Relaxed structures: MgHgS2

In MgHgS2, every Mg atom was replaced by Be, Zn or Cd. Each began in the structure of MgHgS2, and the atoms and the lattice relaxed within its symmetry.

MgHgS2 (R3m), relaxed in revPBE+D3(BJ) (Quantum ESPRESSO):
{"group": "R3m", "cell": {"a": 4.077, "c": 19.716}, "sites": [["Hg", "3a", 0, 0, 0.4985], ["Mg", "3a", 0, 0, 0.0025], ["S", "3a", 0, 0, 0.3695], ["S", "3a", 0, 0, 0.8794]]}

BeHgS2 (R3m), relaxed in PBE (VASP):
{"group": "R3m", "cell": {"a": 3.785, "c": 19.421}, "sites": [["Be", "3a", 0, 0, 0.9991], ["Hg", "3a", 0, 0, 0.4927], ["S", "3a", 0, 0, 0.3643], ["S", "3a", 0, 0, 0.8938]]}

BeHgS2 (R3m), relaxed in revPBE+D3(BJ) (Quantum ESPRESSO):
{"group": "R3m", "cell": {"a": 3.67, "c": 19.288}, "sites": [["Be", "3a", 0, 0, 0.9997], ["Hg", "3a", 0, 0, 0.491], ["S", "3a", 0, 0, 0.3642], ["S", "3a", 0, 0, 0.895]]}

CdHgS2 (R3m), held on the lattice of MgHgS2, relaxed in r2SCAN (VASP):
{"group": "R3m", "cell": {"a": 4.107, "c": 19.954}, "sites": [["Cd", "3a", 0, 0, 0.0009], ["Hg", "3a", 0, 0, 0.5], ["S", "3a", 0, 0, 0.3736], ["S", "3a", 0, 0, 0.8755]]}

CdHgS2 (R3m), held on the lattice of MgHgS2, relaxed in PBE (VASP):
{"group": "R3m", "cell": {"a": 4.146, "c": 20.103}, "sites": [["Cd", "3a", 0, 0, 0.999], ["Hg", "3a", 0, 0, 0.5], ["S", "3a", 0, 0, 0.1245], ["S", "3a", 0, 0, 0.6265]]}
